Relaxed structures from a DFT study of interstitial Al in GeO2 (P3121)

They can include metastable forms and reference structures, such as a clean host or a free molecule. Learned potentials proposed many of the starting structures, and made any amorphous part.

A periodic cell (AlGe54O108, charge +1), relaxed in r2SCAN:
163
Lattice="7.4813 -4.3193 -11.3487 0 8.6387 -11.3487 7.4813 4.3193 11.3487" pbc="T T T"
O 5.933 4.7 -19.523
O 8.061 2.627 -17.5
Ge 6.405 2.343 -16.995
O 5.757 3.906 -16.465
Al 7.37 6.422 -16.439
O 6.167 1.243 -15.64
O 3.702 5.579 -15.59
O 8.264 5.324 -15.509
Ge 9.546 4.228 -15.173
Ge 7.228 -0.065 -15.122
Ge 4.681 4.204 -15.09
O 6.377 7.169 -14.8
O 8.686 2.761 -14.679
O 11.171 7.29 -14.692
O 10.563 4.676 -13.782
O 8.166 0.254 -13.659
O 5.68 4.641 -13.694
Ge 6.351 6.198 -13.252
Ge 11.284 6.204 -13.311
Ge 8.842 1.823 -13.211
O 5.499 1.739 -12.798
O 3.014 5.968 -12.752
O 7.992 6.013 -12.69
O 5.472 7.085 -12.014
O 8.008 2.601 -11.852
O 10.514 6.972 -11.908
Ge 6.312 2.473 -11.416
Ge 13.781 6.674 -11.413
Ge 3.838 6.766 -11.416
Ge 8.855 6.804 -11.367
Ge 8.835 -1.939 -11.301
Ge 11.308 2.356 -11.297
O 8.212 -0.35 -10.852
O 5.72 4.049 -10.904
O 10.687 3.95 -10.873
O 3.148 8.316 -10.947
O 13.174 8.261 -10.942
O 8.222 8.371 -10.881
O 6.058 1.401 -10.03
O 13.619 5.673 -9.961
O 3.735 5.771 -9.96
O 11.111 1.309 -9.88
O 8.725 5.808 -9.92
O 8.708 -2.925 -9.823
Ge 7.157 0.138 -9.532
Ge 4.732 4.404 -9.474
Ge 9.724 4.439 -9.481
Ge 12.267 8.663 -9.489
Ge 2.279 8.652 -9.446
Ge 7.281 8.699 -9.419
O 3.691 3.07 -8.981
O 8.579 3.199 -8.973
O 6.144 -1.187 -8.929
O 1.21 7.351 -8.94
O 6.237 7.367 -8.943
O 11.183 7.419 -8.908
O 8.132 0.606 -8.143
O 5.744 4.733 -8.07
O 10.759 4.753 -8.085
O 3.43 8.896 -8.133
O 8.385 8.998 -8.075
Ge 6.535 -2.37 -7.71
Ge 3.906 2.001 -7.592
Ge 8.842 2.138 -7.605
Ge 1.399 6.262 -7.562
Ge 11.375 6.307 -7.552
Ge 6.367 6.294 -7.544
O 10.547 1.954 -7.186
O 5.577 1.743 -7.082
O 3.062 5.975 -7.07
O 8.031 5.989 -7.052
O 13.053 6.072 -7.087
O 5.809 10.244 -7.125
O 8.058 -2.351 -6.825
Ge 9.538 -0.706 -6.472
O 3.101 2.64 -6.159
O 13.09 2.644 -6.157
O 5.73 -1.992 -6.052
O 10.769 -2.006 -6.066
O 8.061 2.627 -6.092
O 10.541 6.936 -6.128
O 5.52 6.967 -6.147
Ge 1.432 2.37 -5.672
Ge 6.361 2.436 -5.664
Ge 11.41 2.416 -5.706
Ge 3.845 6.694 -5.652
Ge 8.868 6.663 -5.653
Ge 3.96 -2.012 -5.626
O 0.795 3.925 -5.157
O 5.722 3.982 -5.153
O 3.149 8.235 -5.186
O 8.213 8.216 -5.16
O 3.42 -0.418 -5.139
O 10.796 3.944 -5.1
O 8.175 -0.601 -4.964
O 11.163 1.168 -4.473
O 1.271 1.267 -4.304
O 6.149 1.354 -4.261
O 8.658 5.58 -4.269
O 6.217 9.939 -4.266
O 3.664 5.636 -4.248
Ge 2.313 -0.05 -3.791
Ge 12.266 -0.071 -3.843
Ge 9.701 4.266 -3.758
Ge 7.197 8.571 -3.762
Ge 7.245 0.14 -3.656
Ge 4.694 4.311 -3.748
O 8.692 2.897 -3.281
O 13.684 2.891 -3.326
O 3.661 2.967 -3.267
O 11.088 7.221 -3.291
O 6.136 7.261 -3.267
O 8.729 11.587 -3.33
O 3.299 0.333 -2.379
O 13.191 0.333 -2.394
O 8.217 8.951 -2.373
O 5.703 4.646 -2.339
O 10.648 4.623 -2.309
O 8.153 0.413 -2.201
Ge 3.857 1.921 -1.854
Ge 13.859 1.88 -1.891
Ge 11.278 6.199 -1.854
Ge 8.829 10.532 -1.914
Ge 8.857 1.988 -1.773
Ge 6.312 6.222 -1.847
O 5.538 1.712 -1.363
O 7.991 5.998 -1.366
O 5.466 10.247 -1.43
O 0.547 1.619 -1.328
O 10.529 1.698 -1.339
O 3.019 5.921 -1.325
O 7.971 11.245 -0.551
O 13.052 2.648 -0.514
O 10.487 6.939 -0.468
O 3.028 2.6 -0.449
O 8.014 2.742 -0.431
O 5.496 6.922 -0.449
Ge 6.343 2.427 0.039
Ge 11.392 2.431 0.019
Ge 8.809 6.716 0.023
O 5.673 3.979 0.517
O 10.748 4 0.486
O 8.197 8.295 0.491
O 11.262 1.41 1.45
O 8.657 5.659 1.431
O 6.208 1.38 1.454
Ge 9.748 4.361 1.898
Ge 7.189 8.675 1.891
Ge 4.706 4.318 1.953
O 8.759 3 2.413
O 6.18 7.32 2.384
O 3.744 2.95 2.515
O 5.738 4.709 3.333
O 10.78 4.741 3.278
O 8.208 9.035 3.285
Ge 4.101 1.77 3.817
Ge 9.006 1.923 3.784
Ge 6.418 6.269 3.779
O 10.708 1.717 4.243
O 8.091 6.014 4.265
O 8.22 2.552 5.24
Ge 6.521 2.328 5.681
O 5.88 3.898 6.161

A periodic cell (AlGe54O108, charge +2, atomic moments summing to 0.8 μB), relaxed in r2SCAN:
163
Lattice="7.4813 -4.3193 -11.3487 0 8.6387 -11.3487 7.4813 4.3193 11.3487" pbc="T T T"
O 8.009 2.635 -17.53
Ge 6.369 2.311 -16.997
O 5.707 3.889 -16.512
Al 7.262 6.418 -16.427
O 6.159 1.265 -15.595
O 8.249 5.35 -15.574
O 3.673 5.582 -15.579
Ge 9.517 4.251 -15.181
Ge 7.215 -0.056 -15.092
Ge 4.667 4.201 -15.113
O 6.42 7.214 -14.855
O 8.658 2.786 -14.688
O 11.169 7.265 -14.686
O 5.709 4.673 -13.759
O 10.514 4.681 -13.775
O 8.191 0.265 -13.653
Ge 6.354 6.229 -13.288
Ge 11.271 6.188 -13.293
Ge 8.856 1.845 -13.225
O 5.513 1.704 -12.772
O 3.016 5.974 -12.758
O 7.994 6.043 -12.732
O 5.463 7.116 -12.064
O 8.025 2.608 -11.856
O 10.501 6.964 -11.892
Ge 6.334 2.465 -11.411
Ge 3.843 6.775 -11.426
Ge 8.838 6.777 -11.363
Ge 8.86 -1.942 -11.297
Ge 11.334 2.38 -11.327
O 5.726 4.038 -10.915
O 10.699 3.969 -10.898
O 13.162 8.213 -10.941
O 3.16 8.322 -10.939
O 8.2 8.342 -10.878
O 8.239 -0.359 -10.799
O 6.121 1.426 -9.982
O 13.623 5.641 -9.964
O 8.667 5.732 -9.951
O 3.753 5.776 -9.974
O 11.148 1.362 -9.887
O 8.71 -2.921 -9.819
Ge 7.138 0.096 -9.519
Ge 4.728 4.394 -9.491
Ge 9.708 4.395 -9.51
Ge 12.204 8.563 -9.516
Ge 2.267 8.64 -9.45
Ge 7.238 8.692 -9.435
O 3.674 3.067 -9.011
O 8.629 3.073 -9.026
O 1.197 7.341 -8.953
O 6.185 7.367 -8.962
O 6.071 -1.192 -8.931
O 11.162 7.284 -8.935
O 13.323 8.959 -8.171
O 5.733 4.727 -8.079
O 10.681 4.663 -8.059
O 3.372 8.954 -8.106
O 8.315 9.006 -8.07
O 8.097 0.526 -8.042
Ge 6.372 -2.412 -7.731
Ge 3.853 2.004 -7.612
Ge 8.801 2.133 -7.573
Ge 1.371 6.252 -7.571
Ge 6.327 6.303 -7.555
Ge 11.343 6.212 -7.538
O 5.526 1.75 -7.096
O 3.037 6.001 -7.067
O 7.997 6.017 -7.073
O 13.014 5.966 -7.056
O 10.382 1.606 -6.979
O 7.949 -2.348 -6.877
Ge 9.183 -0.853 -6.68
O 10.623 -1.808 -6.192
O 12.992 2.615 -6.196
O 3.055 2.656 -6.18
O 5.492 6.989 -6.158
O 5.654 -2.014 -6.061
O 7.981 2.709 -6.129
O 10.516 6.908 -6.144
Ge 11.354 2.341 -5.655
Ge 1.392 2.387 -5.669
Ge 6.283 2.5 -5.696
Ge 3.816 6.742 -5.659
Ge 8.832 6.682 -5.671
Ge 3.87 -2.009 -5.618
O 0.735 3.936 -5.161
O 10.695 3.904 -5.195
O 5.651 4.038 -5.179
O 3.123 8.293 -5.202
O 8.22 8.251 -5.178
O 8.123 -0.572 -5.129
O 3.387 -0.401 -5.136
O 11.17 1.235 -4.299
O 1.252 1.3 -4.285
O 6.142 1.384 -4.305
O 8.635 5.601 -4.284
O 6.213 9.974 -4.269
O 3.626 5.7 -4.241
Ge 12.25 -0.067 -3.787
Ge 2.293 -0.017 -3.776
Ge 9.684 4.284 -3.797
Ge 7.198 8.602 -3.78
Ge 7.267 0.196 -3.728
Ge 4.657 4.371 -3.748
O 8.677 2.919 -3.301
O 13.672 2.904 -3.283
O 3.655 3 -3.274
O 11.098 7.217 -3.286
O 6.139 7.287 -3.294
O 8.723 11.606 -3.326
O 13.233 0.304 -2.367
O 3.307 0.362 -2.385
O 10.68 4.611 -2.371
O 5.703 4.679 -2.364
O 8.217 8.964 -2.387
O 8.223 0.407 -2.302
Ge 13.868 1.867 -1.867
Ge 3.869 1.95 -1.867
Ge 6.335 6.248 -1.876
Ge 11.299 6.176 -1.865
Ge 8.832 10.54 -1.918
Ge 8.893 1.99 -1.815
O 5.557 1.729 -1.397
O 10.554 1.683 -1.361
O 8.012 6.005 -1.4
O 5.452 10.21 -1.432
O 0.568 1.634 -1.326
O 3.038 5.941 -1.349
O 7.967 11.238 -0.551
O 3.045 2.621 -0.454
O 13.067 2.584 -0.456
O 8.039 2.695 -0.452
O 5.523 6.947 -0.472
O 10.506 6.908 -0.476
Ge 6.301 10.95 -0.074
Ge 6.357 2.427 0.015
Ge 11.389 2.38 0.032
Ge 8.822 6.709 0.002
O 5.701 3.991 0.48
O 10.762 3.956 0.492
O 8.209 8.283 0.482
O 11.211 1.323 1.44
O 6.19 1.391 1.435
O 8.655 5.646 1.404
Ge 4.721 4.339 1.902
Ge 9.732 4.343 1.876
Ge 7.196 8.643 1.885
O 3.705 2.99 2.432
O 8.727 2.989 2.38
O 6.176 7.297 2.378
O 5.728 4.679 3.311
O 10.748 4.734 3.266
O 8.211 9.012 3.282
Ge 4.047 1.853 3.759
Ge 8.943 1.933 3.77
Ge 6.383 6.245 3.777
O 10.647 1.725 4.239
O 5.712 1.653 4.257
O 8.046 6.002 4.286
O 8.165 2.604 5.209
Ge 6.48 2.378 5.686
O 5.801 3.932 6.158

A periodic cell (AlGe54O108, charge +3), relaxed in r2SCAN:
163
Lattice="7.4813 -4.3193 -11.3487 0 8.6387 -11.3487 7.4813 4.3193 11.3487" pbc="T T T"
O 8.018 2.636 -17.537
Ge 6.343 2.405 -17.033
O 5.71 3.975 -16.557
O 6.165 1.352 -15.623
O 8.639 5.6 -15.649
O 3.673 5.668 -15.602
Ge 7.237 0.045 -15.164
Ge 9.644 4.232 -15.179
Ge 4.716 4.32 -15.135
O 8.62 2.894 -14.667
O 6.184 7.291 -14.657
O 11.128 7.262 -14.67
O 10.641 4.597 -13.758
O 8.189 0.299 -13.695
O 5.735 4.67 -13.734
Ge 6.413 6.226 -13.273
Ge 11.229 6.173 -13.296
Ge 8.84 1.886 -13.229
O 5.524 1.677 -12.756
O 8.082 6 -12.761
O 3.003 6.02 -12.711
O 7.777 -2.832 -12.47
O 5.589 6.921 -11.864
O 8.024 2.577 -11.827
O 10.557 6.894 -11.836
Ge 6.338 2.384 -11.362
Ge 3.946 6.65 -11.349
Ge 8.865 6.691 -11.333
O 10.729 3.919 -10.852
O 5.723 3.951 -10.861
O 3.264 8.216 -10.865
O 8.236 -0.379 -10.792
O 13.418 8.159 -10.771
O 8.259 8.265 -10.848
O 6.13 1.312 -9.962
O 11.131 1.273 -9.954
O 13.621 5.512 -9.878
O 3.692 5.633 -9.941
O 8.684 5.635 -9.935
Ge 9.702 4.281 -9.46
Ge 7.171 0.029 -9.401
Ge 4.732 4.293 -9.438
Ge 2.391 8.501 -9.373
Ge 7.238 8.619 -9.446
Ge 12.21 8.65 -9.385
O 6.236 -1.41 -9.01
O 3.672 2.977 -8.962
O 8.66 2.952 -8.969
O 11.265 7.235 -9.031
O 1.212 7.26 -8.989
O 6.18 7.295 -8.97
O 10.719 4.649 -8.06
O 13.323 8.989 -8.082
O 8.21 0.354 -8.028
O 5.74 4.668 -8.044
O 3.264 9.01 -7.977
O 8.254 8.986 -8.048
Ge 3.869 1.924 -7.556
Ge 6.376 6.238 -7.565
Ge 11.351 6.206 -7.567
Ge 6.4 -2.377 -7.532
Ge 8.86 1.926 -7.546
Ge 1.355 6.193 -7.546
O 8.092 -2.601 -7.116
O 5.545 1.674 -7.078
O 10.53 1.664 -7.061
O 3.043 6.009 -7.108
O 8.049 6.02 -7.076
O 13.031 6.009 -7.089
O 5.553 -1.692 -6.157
O 3.039 2.62 -6.162
O 5.541 6.941 -6.173
O 10.533 6.967 -6.204
O 10.561 -1.686 -6.136
O 8.042 2.615 -6.146
O 13.021 2.57 -6.137
Ge 3.874 -1.94 -5.675
Ge 8.881 -1.944 -5.667
Ge 1.366 2.393 -5.682
Ge 6.364 2.376 -5.676
Ge 11.338 2.37 -5.659
Ge 3.872 6.68 -5.691
Ge 8.868 6.712 -5.675
O 3.248 -0.362 -5.194
O 8.238 -0.382 -5.189
O 5.731 3.948 -5.206
O 10.728 3.945 -5.179
O 0.749 3.978 -5.214
O 3.203 8.237 -5.214
O 8.254 8.281 -5.146
O 6.168 1.317 -4.272
O 3.667 5.628 -4.287
O 8.679 5.659 -4.273
O 6.181 9.968 -4.256
O 11.174 1.318 -4.24
O 1.195 1.383 -4.232
Ge 12.176 -0.053 -3.803
Ge 2.234 0.028 -3.817
Ge 7.221 -0.01 -3.794
Ge 4.728 4.311 -3.805
Ge 9.703 4.317 -3.786
Ge 7.189 8.609 -3.782
O 13.672 2.998 -3.372
O 3.693 2.962 -3.322
O 8.662 2.981 -3.308
O 6.156 7.283 -3.29
O 11.145 7.316 -3.303
O 8.614 11.708 -3.267
O 8.232 0.344 -2.389
O 13.17 0.353 -2.358
O 5.718 4.651 -2.382
O 10.718 4.674 -2.382
O 3.155 0.37 -2.341
O 8.124 9.048 -2.318
Ge 13.661 1.993 -1.974
Ge 8.875 10.574 -1.964
Ge 3.933 1.899 -1.95
Ge 8.841 1.921 -1.913
Ge 6.347 6.217 -1.89
Ge 11.335 6.252 -1.905
O 5.454 10.23 -1.471
O 5.563 1.64 -1.388
O 10.521 1.687 -1.408
O 3.027 5.953 -1.394
O 8.028 6.01 -1.415
O 3.045 2.617 -0.559
O 7.848 11.373 -0.576
O 8.051 2.61 -0.49
O 12.972 2.617 -0.488
O 5.521 6.926 -0.497
O 10.518 6.96 -0.504
Al 0.063 0.091 0.004
Ge 6.386 2.358 0.012
Ge 11.276 2.419 -0.002
Ge 1.434 2.471 0.001
Ge 3.853 6.662 0
Ge 8.852 6.698 -0.017
Ge 6.192 10.716 0
O 5.708 3.913 0.476
O 10.688 3.976 0.514
O 8.18 8.263 0.484
O 1.153 0.997 1.128
O 6.182 1.3 1.407
O 11.204 1.289 1.362
O 8.646 5.675 1.412
Ge 4.702 4.273 1.88
Ge 9.675 4.342 1.922
Ge 7.221 8.484 1.945
O 3.655 2.913 2.346
O 8.668 2.976 2.384
O 6.151 7.187 2.407
O 5.685 4.587 3.318
O 10.712 4.676 3.306
O 8.216 8.943 3.318
Ge 8.874 1.92 3.785
Ge 3.915 1.965 3.818
Ge 6.333 6.143 3.829
O 5.582 1.692 4.278
O 10.562 1.688 4.253
O 8.019 5.955 4.301
O 8.081 2.611 5.209
Ge 6.405 2.374 5.687
O 5.766 3.94 6.189

A periodic cell (AlGe24O48, charge +3), relaxed in r2SCAN:
73
Lattice="-4.9875 -8.6387 0 -9.9751 0 0 0 0 -11.3487" pbc="T T T"
Ge -3.808 -6.312 -11.251
Ge -5.975 -1.858 -11.273
Ge -1.177 -1.907 -11.305
O -4.255 -4.692 -10.809
O -9.081 -4.427 -10.841
O -1.743 -0.332 -10.827
Al -10.536 -7.18 -10.691
O -6.529 -0.185 -10.678
O -8.963 -7.428 -10.058
O -13.89 -7.418 -9.886
O -11.334 -3.054 -9.946
O -6.239 -2.901 -9.899
Ge -7.845 -8.623 -9.491
Ge -10.183 -4.275 -9.468
Ge -5.251 -4.277 -9.379
O -10.976 -5.928 -9.25
Ge -7.851 -0.069 -9.345
O -6.304 -5.627 -9.01
O -8.733 -1.517 -8.994
O -3.762 -1.432 -9.021
O -6.857 -8.235 -8.077
O -11.742 -8.284 -8.04
O -9.306 -4.04 -7.975
O -4.184 -3.991 -8.013
Ge -11.053 -6.743 -7.553
Ge -6.166 -6.696 -7.604
Ge -3.547 -2.404 -7.565
Ge -8.572 -2.494 -7.501
O -4.488 -6.966 -7.105
O -6.892 -2.738 -7.074
O -9.42 -6.969 -7.004
O -1.88 -2.646 -7.04
O -11.959 -5.879 -6.339
O -6.939 -5.955 -6.195
O -9.366 -1.682 -6.154
O -4.392 -1.673 -6.195
Ge -3.639 -6.201 -5.768
Ge -6.048 -1.976 -5.712
Ge -1.08 -1.872 -5.68
Ge -8.564 -6.253 -5.627
O -6.722 -0.394 -5.291
O -4.142 -4.614 -5.207
O -1.736 -0.306 -5.219
O -9.194 -4.676 -5.101
O -13.685 -7.259 -4.33
O -6.254 -2.957 -4.256
O -8.764 -7.252 -4.172
O -11.15 -2.833 -4.17
Ge -7.772 -0.057 -3.938
Ge -5.188 -4.289 -3.827
Ge -10.22 -4.24 -3.77
Ge -2.761 -0.026 -3.811
O -6.191 -5.702 -3.488
O -8.778 -1.389 -3.327
O -3.77 -1.381 -3.34
O -11.414 -5.418 -3.208
O -11.762 -8.285 -2.492
O -6.76 -8.294 -2.386
O -4.284 -3.957 -2.337
O -9.105 -4.011 -2.234
Ge -6.068 -6.722 -2.068
Ge -11.361 -6.673 -2.023
Ge -3.58 -2.399 -1.912
Ge -8.567 -2.231 -1.808
O -4.457 -6.954 -1.397
O -1.924 -2.678 -1.365
O -6.921 -2.482 -1.284
O -9.77 -6.707 -1.106
Ge -8.632 -5.312 -0.898
O -6.99 -5.806 -0.83
O -9.467 -1.615 -0.453
O -4.37 -1.574 -0.536
O -12.01 -6.357 -0.343

A periodic cell (AlGe24O48, charge +1), relaxed in r2SCAN:
73
Lattice="-4.9875 -8.6387 0 -9.9751 0 0 0 0 -11.3487" pbc="T T T"
Ge -13.592 -6.283 -11.31
O -9.319 -4.734 -10.859
O -4.363 -4.784 -10.788
Al -7.679 -2.402 -10.779
O -1.429 -0.36 -10.764
Ge -4.913 -2.011 -10.724
O -6.602 -0.871 -10.615
O -13.678 -7.464 -9.985
O -8.73 -7.392 -10.023
O -11.371 -3.064 -10.037
O -7.047 -3.606 -9.679
Ge -7.578 -8.607 -9.487
Ge -5.551 -4.483 -9.479
Ge -10.399 -4.435 -9.49
Ge -7.584 -0.022 -9.389
O -8.581 -1.548 -9.16
O -3.755 -1.32 -9.115
O -6.147 -6.083 -9.025
O -11.391 -5.79 -8.976
O -4.524 -3.92 -8.113
O -9.459 -4.02 -8.048
O -6.771 -8.431 -7.932
O -11.723 -8.325 -7.905
Ge -8.655 -2.523 -7.62
Ge -3.787 -2.409 -7.63
Ge -6.062 -6.871 -7.462
Ge -11.131 -6.705 -7.473
O -9.431 -6.907 -7.1
O -2.13 -2.659 -7.113
O -4.386 -6.985 -6.953
O -7.05 -2.704 -6.947
O -9.561 -1.606 -6.424
O -4.594 -1.566 -6.313
O -6.914 -5.977 -6.201
O -11.926 -5.958 -6.096
Ge -1.217 -1.872 -5.814
Ge -8.599 -6.163 -5.731
Ge -3.627 -6.178 -5.576
Ge -6.202 -1.863 -5.644
O -9.275 -4.601 -5.295
O -1.694 -0.252 -5.292
O -6.816 -0.286 -5.165
O -4.227 -4.578 -5.142
O -11.286 -2.897 -4.371
O -8.77 -7.186 -4.304
O -13.806 -7.214 -4.159
O -6.258 -2.842 -4.162
Ge -7.685 -8.502 -3.889
Ge -10.287 -4.258 -3.882
Ge -12.748 -8.549 -3.717
Ge -5.171 -4.162 -3.699
O -3.665 -1.278 -3.49
O -11.344 -5.546 -3.301
O -6.213 -5.495 -3.227
O -8.746 -1.298 -3.238
O -6.715 -8.173 -2.452
O -9.185 -3.99 -2.526
O -11.728 -8.189 -2.332
O -4.149 -3.748 -2.315
Ge -8.405 -2.514 -2.022
Ge -3.373 -2.189 -2.017
Ge -11.103 -6.6 -1.9
Ge -6.066 -6.636 -1.894
O -1.684 -2.516 -1.559
O -9.423 -6.859 -1.458
O -4.419 -6.972 -1.375
O -6.99 -2.807 -1.054
O -3.933 -1.217 -0.645
O -6.913 -6.005 -0.473
O -11.919 -5.985 -0.446
O -9.236 -1.971 -0.398
Ge -8.588 -6.261 -0.032
Ge -10.994 -1.964 -0.025

A periodic cell (AlGe24O48, charge +3), relaxed in HSE06:
73
Lattice="-4.9875 -8.6387 0 -9.9751 0 0 0 0 -11.3487" pbc="T T T"
Ge -3.717 -6.39 -11.309
Ge -8.281 -6.187 -11.324
Ge -5.977 -1.906 -11.336
O -4.189 -4.826 -10.779
O -8.94 -4.704 -10.762
O -1.699 -0.498 -10.736
Al -10.608 -7.297 -10.649
O -6.476 -0.271 -10.58
O -8.776 -7.446 -10.108
O -11.234 -3.233 -10.092
O -13.832 -7.508 -9.982
O -6.222 -3.014 -10.038
Ge -10.108 -4.386 -9.5
Ge -5.248 -4.345 -9.462
Ge -2.727 -0.129 -9.402
Ge -7.863 -0.126 -9.328
O -10.887 -6.046 -9.238
O -6.333 -5.641 -9.02
O -8.745 -1.54 -8.974
O -3.855 -1.34 -8.935
O -6.832 -8.188 -8.05
O -4.286 -3.948 -8.076
O -11.819 -8.272 -8.026
O -9.371 -4.036 -7.986
Ge -6.215 -6.634 -7.564
Ge -11.124 -6.769 -7.514
Ge -8.677 -2.503 -7.483
Ge -3.701 -2.403 -7.532
O -4.57 -6.859 -7.063
O -2.034 -2.555 -7.077
O -7.027 -2.688 -7.017
O -9.529 -6.984 -6.934
O -12.063 -5.819 -6.445
O -7.069 -5.933 -6.229
O -9.525 -1.691 -6.217
O -4.55 -1.702 -6.199
Ge -3.68 -6.123 -5.76
Ge -6.183 -1.947 -5.674
Ge -1.205 -1.873 -5.704
Ge -8.664 -6.208 -5.611
O -6.805 -0.374 -5.262
O -9.32 -4.666 -5.156
O -4.233 -4.577 -5.204
O -1.82 -0.317 -5.228
O -13.637 -7.148 -4.346
O -11.263 -2.87 -4.271
O -6.302 -2.943 -4.251
O -8.753 -7.211 -4.183
Ge -12.706 -8.534 -3.872
Ge -7.748 -8.594 -3.814
Ge -5.211 -4.217 -3.803
Ge -10.182 -4.115 -3.756
O -6.168 -5.611 -3.365
O -3.772 -1.251 -3.273
O -8.776 -1.104 -3.223
O -11.245 -5.359 -3.1
O -11.586 -8.139 -2.561
O -6.73 -8.218 -2.434
O -9.115 -3.762 -2.424
O -4.273 -3.841 -2.378
Ge -5.955 -6.724 -2.075
Ge -11.106 -6.611 -1.98
Ge -3.572 -2.32 -1.92
Ge -8.567 -2.199 -1.89
O -4.337 -6.954 -1.471
O -1.935 -2.598 -1.405
O -6.91 -2.304 -1.37
O -9.676 -6.921 -0.915
O -6.74 -6.05 -0.62
O -9.423 -1.687 -0.456
O -4.361 -1.612 -0.501
O -11.925 -6.417 -0.344
Ge -11.069 -2.01 -0.006

A periodic cell (AlGe24O48, charge +2, net moment 1 μB), relaxed in HSE06:
73
Lattice="-4.9875 -8.6387 0 -9.9751 0 0 0 0 -11.3487" pbc="T T T"
Ge -8.519 -6.291 -11.325
Ge -6.131 -1.909 -11.276
O -9.159 -4.726 -10.904
O -4.284 -4.645 -10.9
O -1.767 -0.389 -10.906
O -6.75 -0.357 -10.759
O -13.782 -7.199 -9.96
O -11.1 -2.912 -10.023
O -8.69 -7.292 -9.907
O -6.201 -2.907 -9.835
Ge -10.132 -4.261 -9.555
Ge -7.667 -8.635 -9.484
Ge -12.784 -8.507 -9.474
Ge -5.177 -4.276 -9.45
O -6.221 -5.559 -8.931
O -11.194 -5.494 -8.938
O -3.674 -1.318 -8.935
O -8.814 -1.157 -8.879
O -9.072 -3.893 -8.189
O -6.666 -8.23 -8.115
O -4.076 -3.947 -8.127
O -11.836 -8.048 -8.036
Ge -8.55 -2.349 -7.68
Ge -6.106 -6.672 -7.599
Ge -3.419 -2.43 -7.613
Ge -11.169 -6.47 -7.528
O -1.767 -2.628 -7.08
O -4.49 -6.911 -7.003
O -9.635 -7.027 -6.899
O -6.991 -2.3 -6.839
Ge -5.754 -0.821 -6.638
O -7.03 -6.035 -6.265
O -12.037 -5.871 -6.155
O -4.309 -1.767 -6.239
O -9.284 -2.015 -6.027
Ge -3.715 -6.144 -5.65
Ge -8.599 -6.344 -5.634
Ge -11.052 -2.044 -5.596
O -9.251 -4.808 -5.131
O -4.396 -4.651 -5.139
O -6.776 -0.573 -5.067
O -1.61 -0.482 -5.106
Al -7.65 -2.202 -5.043
O -8.706 -7.462 -4.317
O -13.72 -7.275 -4.297
O -11.252 -3.111 -4.255
O -6.727 -3.302 -4.179
Ge -5.458 -4.36 -3.772
Ge -2.673 -0.097 -3.751
Ge -12.642 -8.448 -3.694
Ge -10.247 -4.433 -3.746
O -8.484 -1.414 -3.461
O -6.248 -5.848 -3.326
O -3.745 -1.377 -3.296
O -11.22 -5.756 -3.221
O -6.678 -8.362 -2.363
O -9.229 -3.929 -2.428
O -4.461 -3.906 -2.409
O -11.723 -8.236 -2.273
Ge -6.075 -6.798 -1.89
Ge -8.592 -2.407 -1.923
Ge -3.73 -2.42 -1.9
Ge -11.057 -6.693 -1.754
O -4.408 -6.948 -1.396
O -2.099 -2.721 -1.353
O -9.417 -6.969 -1.31
O -7.027 -2.617 -1.245
O -9.564 -1.582 -0.758
O -6.889 -6.096 -0.516
O -4.531 -1.67 -0.536
O -11.938 -5.987 -0.442
Ge -1.179 -1.922 -0.119
Ge -3.646 -6.183 -0.035

A periodic cell (AlGe24O48, charge +1), relaxed in HSE06:
73
Lattice="-4.9875 -8.6387 0 -9.9751 0 0 0 0 -11.3487" pbc="T T T"
Ge -8.583 -6.308 -11.312
Ge -6.165 -1.898 -11.27
O -9.194 -4.739 -10.878
O -4.363 -4.637 -10.936
O -1.81 -0.369 -10.901
O -6.788 -0.342 -10.798
O -13.882 -7.226 -10.028
O -11.093 -2.863 -10.024
O -8.754 -7.341 -9.919
O -6.198 -2.876 -9.812
Ge -12.796 -8.454 -9.495
Ge -10.127 -4.201 -9.52
Ge -2.706 -0.004 -9.454
Ge -5.183 -4.255 -9.445
O -6.229 -5.535 -8.914
O -11.271 -5.349 -8.911
O -3.635 -1.354 -8.871
O -8.775 -1.129 -8.867
O -11.836 -7.922 -8.157
O -4.02 -3.998 -8.17
O -9.002 -3.84 -8.221
O -6.687 -8.193 -8.106
Ge -8.43 -2.318 -7.677
Ge -6.079 -6.652 -7.59
Ge -11.153 -6.43 -7.572
Ge -3.358 -2.508 -7.569
O -9.488 -6.668 -7.121
O -1.667 -2.678 -7.119
O -4.457 -6.925 -7.026
O -6.919 -2.325 -6.814
Ge -5.448 -0.721 -6.51
O -6.94 -6.031 -6.205
O -11.99 -5.947 -6.118
O -4.175 -1.975 -6.136
O -9.23 -2.013 -6.027
Ge -8.567 -6.284 -5.691
Ge -3.676 -6.216 -5.64
Ge -10.988 -2.084 -5.621
O -4.368 -4.725 -5.127
Al -7.57 -2.212 -5.075
O -1.572 -0.529 -5.117
O -9.164 -4.79 -5.033
O -6.755 -0.611 -4.933
O -8.751 -7.555 -4.512
O -13.754 -7.333 -4.285
O -11.236 -3.139 -4.272
O -6.702 -3.308 -4.137
Ge -5.441 -4.387 -3.787
Ge -2.7 -0.127 -3.829
Ge -12.687 -8.517 -3.658
Ge -10.247 -4.45 -3.713
O -8.547 -1.471 -3.426
O -6.301 -5.838 -3.33
O -3.784 -1.37 -3.306
O -11.241 -5.776 -3.227
O -6.767 -8.348 -2.407
O -4.437 -3.924 -2.425
O -9.299 -3.96 -2.34
O -11.828 -8.235 -2.203
Ge -6.147 -6.802 -1.908
Ge -8.625 -2.431 -1.899
Ge -3.752 -2.416 -1.911
Ge -11.13 -6.698 -1.745
O -4.477 -6.934 -1.432
O -2.121 -2.689 -1.354
O -9.485 -6.964 -1.306
O -7.068 -2.66 -1.202
O -9.587 -1.558 -0.755
O -4.568 -1.675 -0.552
O -6.955 -6.123 -0.52
O -12.012 -5.957 -0.452
Ge -3.722 -6.176 -0.062
Ge -1.199 -1.891 -0.117
